Relaxed structures: LiInO2

In LiInO2, every In atom was replaced by Al, Ga or Lu. Each began in the structure of LiInO2, and the atoms and the lattice relaxed within its symmetry.

LiGaO2 (I41/amd), held on the lattice of LiInO2, relaxed in r2SCAN (VASP):
{"group": "I4_1/amd", "origin": 2, "cell": {"a": 4.333, "c": 9.292}, "sites": [["Ga", "4b", 0, 0.25, 0.375], ["Li", "4a", 0, 0.25, 0.875], ["O", "8e", 0, 0.25, 0.1633]]}

LiGaO2 (I41/amd), held on the lattice of LiInO2, relaxed in PBEsol (VASP):
{"group": "I4_1/amd", "origin": 2, "cell": {"a": 4.339, "c": 9.269}, "sites": [["Ga", "4b", 0, 0.25, 0.375], ["Li", "4a", 0, 0.25, 0.875], ["O", "8e", 0, 0.25, 0.1636]]}
